Relaxed structures: BaTiO3

A uniaxial stress strained BaTiO3 along [001]. Positive strain is tensile. The atoms and the rest of the lattice relaxed, so that the only stress is the imposed one.

BaTiO3 (P4mm), -1.2% uniaxial strain along [001], relaxed in PBE (VASP):
{"group": "P4mm", "cell": {"a": 4.007, "c": 4.177}, "sites": [["Ba", "1b", 0.5, 0.5, 0.5875], ["O", "1a", 0, 0, 0.5424], ["O", "2c", 0, 0.5, 0.062], ["Ti", "1a", 0, 0, 0.1062]]}

BaTiO3 (P4mm), +1.2% uniaxial strain along [001], relaxed in PBE (VASP):
{"group": "P4mm", "cell": {"a": 3.986, "c": 4.278}, "sites": [["Ba", "1b", 0.5, 0.5, 0.5935], ["O", "1a", 0, 0, 0.5348], ["O", "2c", 0, 0.5, 0.0599], ["Ti", "1a", 0, 0, 0.1118]]}

BaTiO3 (P4mm), +2.4% uniaxial strain along [001], relaxed in PBE (VASP):
{"group": "P4mm", "cell": {"a": 3.977, "c": 4.329}, "sites": [["Ba", "1b", 0.5, 0.5, 0.597], ["O", "1a", 0, 0, 0.5312], ["O", "2c", 0, 0.5, 0.0588], ["Ti", "1a", 0, 0, 0.1142]]}

BaTiO3 (P4mm), +2.4% uniaxial strain along [001], other dimensions held, relaxed in PBE (VASP):
{"group": "P4mm", "cell": {"a": 3.996, "c": 4.329}, "sites": [["Ba", "1b", 0.5, 0.5, 0.5972], ["O", "1a", 0, 0, 0.5306], ["O", "2c", 0, 0.5, 0.059], ["Ti", "1a", 0, 0, 0.1142]]}
